Relaxed structures: TaNb4N5

Biaxial strain was applied to TaNb4N5 in the (010) plane. Positive strain is tensile. Indices refer to the conventional cell of the ordered crystal (Amm2). On the hexagonal axes of the simpler crystal in which Nb and Ta aren't told apart, (010) is of the type {11-20}. The atoms and the rest of the lattice relaxed, so that the only stress is the imposed one.

TaNb4N5 (Amm2), +0.8% biaxial strain in the (010) plane, relaxed in PBEsol (VASP):
{"group": "Amm2", "cell": {"a": 2.882, "b": 2.919, "c": 25.592}, "sites": [["N", "2a", 0, 0, 0.1333], ["N", "2a", 0, 0, 0.3326], ["N", "2a", 0, 0, 0.5332], ["N", "2a", 0, 0, 0.734], ["N", "2a", 0, 0, 0.9332], ["Nb", "2b", 0.5, 0, 0.0667], ["Nb", "2b", 0.5, 0, 0.4667], ["Nb", "2b", 0.5, 0, 0.6666], ["Nb", "2b", 0.5, 0, 0.8667], ["Ta", "2b", 0.5, 0, 0.267]]}

TaNb4N5 (Amm2), +1.6% biaxial strain in the (010) plane, relaxed in PBEsol (VASP):
{"group": "Amm2", "cell": {"a": 2.905, "b": 2.906, "c": 25.795}, "sites": [["N", "2a", 0, 0, 0.1333], ["N", "2a", 0, 0, 0.3326], ["N", "2a", 0, 0, 0.5332], ["N", "2a", 0, 0, 0.7341], ["N", "2a", 0, 0, 0.9332], ["Nb", "2b", 0.5, 0, 0.0667], ["Nb", "2b", 0.5, 0, 0.4667], ["Nb", "2b", 0.5, 0, 0.6666], ["Nb", "2b", 0.5, 0, 0.8667], ["Ta", "2b", 0.5, 0, 0.267]]}

TaNb4N5 (Amm2), +2.4% biaxial strain in the (010) plane, relaxed in PBEsol (VASP):
{"group": "Amm2", "cell": {"a": 2.928, "b": 2.896, "c": 25.999}, "sites": [["N", "2a", 0, 0, 0.1333], ["N", "2a", 0, 0, 0.3326], ["N", "2a", 0, 0, 0.5332], ["N", "2a", 0, 0, 0.7341], ["N", "2a", 0, 0, 0.9332], ["Nb", "2b", 0.5, 0, 0.0667], ["Nb", "2b", 0.5, 0, 0.4666], ["Nb", "2b", 0.5, 0, 0.6666], ["Nb", "2b", 0.5, 0, 0.8666], ["Ta", "2b", 0.5, 0, 0.267]]}

TaNb4N5 (Amm2), +2.4% biaxial strain in the (010) plane, other dimensions held, relaxed in PBEsol (VASP):
{"group": "Amm2", "cell": {"a": 2.928, "b": 2.933, "c": 25.999}, "sites": [["N", "2a", 0, 0, 0.1333], ["N", "2a", 0, 0, 0.3326], ["N", "2a", 0, 0, 0.5332], ["N", "2a", 0, 0, 0.7342], ["N", "2a", 0, 0, 0.9332], ["Nb", "2b", 0.5, 0, 0.0667], ["Nb", "2b", 0.5, 0, 0.4666], ["Nb", "2b", 0.5, 0, 0.6666], ["Nb", "2b", 0.5, 0, 0.8666], ["Ta", "2b", 0.5, 0, 0.267]]}
